Relaxed structures: InAl4P4As

In InAl4P4As, every As atom was replaced by N or Sb. Each began in the structure of InAl4P4As, and the atoms and the lattice relaxed within its symmetry.

InAl4P4As (R3m), relaxed in r2SCAN (our DFT code):
{"group": "R3m", "cell": {"a": 3.96, "c": 48.574}, "sites": [["Al", "3a", 0, 0, 0.0007], ["Al", "3a", 0, 0, 0.2017], ["Al", "3a", 0, 0, 0.3984], ["Al", "3a", 0, 0, 0.5993], ["As", "3a", 0, 0, 0.9501], ["In", "3a", 0, 0, 0.7996], ["P", "3a", 0, 0, 0.1532], ["P", "3a", 0, 0, 0.3495], ["P", "3a", 0, 0, 0.5505], ["P", "3a", 0, 0, 0.747]]}

InAl4P4As (R3m), relaxed in PBEsol (our DFT code):
{"group": "R3m", "cell": {"a": 3.953, "c": 48.446}, "sites": [["Al", "3a", 0, 0, 0.4008], ["Al", "3a", 0, 0, 0.6015], ["Al", "3a", 0, 0, 0.7984], ["Al", "3a", 0, 0, 0.9992], ["As", "3a", 0, 0, 0.0498], ["In", "3a", 0, 0, 0.2004], ["P", "3a", 0, 0, 0.2529], ["P", "3a", 0, 0, 0.4497], ["P", "3a", 0, 0, 0.6505], ["P", "3a", 0, 0, 0.8469]]}

InAl4P4As (R3m), relaxed in BEEF-vdW (VASP):
{"group": "R3m", "cell": {"a": 3.988, "c": 48.952}, "sites": [["Al", "3a", 0, 0, 0.0008], ["Al", "3a", 0, 0, 0.2018], ["Al", "3a", 0, 0, 0.3983], ["Al", "3a", 0, 0, 0.5991], ["As", "3a", 0, 0, 0.9502], ["In", "3a", 0, 0, 0.7996], ["P", "3a", 0, 0, 0.1534], ["P", "3a", 0, 0, 0.3495], ["P", "3a", 0, 0, 0.5504], ["P", "3a", 0, 0, 0.7468]]}

InAl4P4N (R3m), unstable to distortion according to a learned potential, relaxed in BEEF-vdW (VASP):
{"group": "R3m", "cell": {"a": 3.815, "c": 47.043}, "sites": [["Al", "3a", 0, 0, 0.2062], ["Al", "3a", 0, 0, 0.3937], ["Al", "3a", 0, 0, 0.6073], ["Al", "3a", 0, 0, 0.9915], ["In", "3a", 0, 0, 0.799], ["N", "3a", 0, 0, 0.9512], ["P", "3a", 0, 0, 0.1562], ["P", "3a", 0, 0, 0.3433], ["P", "3a", 0, 0, 0.557], ["P", "3a", 0, 0, 0.7446]]}

InAl4P4Sb (R3m), relaxed in r2SCAN (our DFT code):
{"group": "R3m", "cell": {"a": 4.027, "c": 49.509}, "sites": [["Al", "3a", 0, 0, 0.0042], ["Al", "3a", 0, 0, 0.1998], ["Al", "3a", 0, 0, 0.4002], ["Al", "3a", 0, 0, 0.5954], ["In", "3a", 0, 0, 0.7997], ["P", "3a", 0, 0, 0.1521], ["P", "3a", 0, 0, 0.3522], ["P", "3a", 0, 0, 0.5476], ["P", "3a", 0, 0, 0.748], ["Sb", "3a", 0, 0, 0.9507]]}

InAl4P4Sb (R3m), relaxed in PBEsol (our DFT code):
{"group": "R3m", "cell": {"a": 4.017, "c": 49.355}, "sites": [["Al", "3a", 0, 0, 0.4046], ["Al", "3a", 0, 0, 0.5997], ["Al", "3a", 0, 0, 0.8003], ["Al", "3a", 0, 0, 0.9956], ["In", "3a", 0, 0, 0.2003], ["P", "3a", 0, 0, 0.2519], ["P", "3a", 0, 0, 0.4526], ["P", "3a", 0, 0, 0.6478], ["P", "3a", 0, 0, 0.848], ["Sb", "3a", 0, 0, 0.0492]]}

InAl4P4Sb (R3m), relaxed in BEEF-vdW (VASP):
{"group": "R3m", "cell": {"a": 4.056, "c": 49.921}, "sites": [["Al", "3a", 0, 0, 0.4048], ["Al", "3a", 0, 0, 0.5998], ["Al", "3a", 0, 0, 0.8002], ["Al", "3a", 0, 0, 0.9956], ["In", "3a", 0, 0, 0.2003], ["P", "3a", 0, 0, 0.2522], ["P", "3a", 0, 0, 0.4525], ["P", "3a", 0, 0, 0.6477], ["P", "3a", 0, 0, 0.8477], ["Sb", "3a", 0, 0, 0.0493]]}

InAl4P4Sb (R3m), held on the lattice of InAl4P4As, relaxed in r2SCAN (our DFT code):
{"group": "R3m", "cell": {"a": 3.96, "c": 48.574}, "sites": [["Al", "3a", 0, 0, 0.0044], ["Al", "3a", 0, 0, 0.1999], ["Al", "3a", 0, 0, 0.4003], ["Al", "3a", 0, 0, 0.5954], ["In", "3a", 0, 0, 0.7996], ["P", "3a", 0, 0, 0.1522], ["P", "3a", 0, 0, 0.3521], ["P", "3a", 0, 0, 0.5474], ["P", "3a", 0, 0, 0.7478], ["Sb", "3a", 0, 0, 0.951]]}

InAl4P4Sb (R3m), held on the lattice of InAl4P4As, relaxed in PBEsol (our DFT code):
{"group": "R3m", "cell": {"a": 3.953, "c": 48.446}, "sites": [["Al", "3a", 0, 0, 0.4047], ["Al", "3a", 0, 0, 0.5996], ["Al", "3a", 0, 0, 0.8001], ["Al", "3a", 0, 0, 0.9954], ["In", "3a", 0, 0, 0.2004], ["P", "3a", 0, 0, 0.2521], ["P", "3a", 0, 0, 0.4528], ["P", "3a", 0, 0, 0.6479], ["P", "3a", 0, 0, 0.848], ["Sb", "3a", 0, 0, 0.0489]]}

InAl4P4Sb (R3m), held on the lattice of InAl4P4As, relaxed in BEEF-vdW (VASP):
{"group": "R3m", "cell": {"a": 3.988, "c": 48.953}, "sites": [["Al", "3a", 0, 0, 0.4048], ["Al", "3a", 0, 0, 0.5998], ["Al", "3a", 0, 0, 0.8], ["Al", "3a", 0, 0, 0.9954], ["In", "3a", 0, 0, 0.2004], ["P", "3a", 0, 0, 0.2523], ["P", "3a", 0, 0, 0.4526], ["P", "3a", 0, 0, 0.6478], ["P", "3a", 0, 0, 0.8477], ["Sb", "3a", 0, 0, 0.049]]}
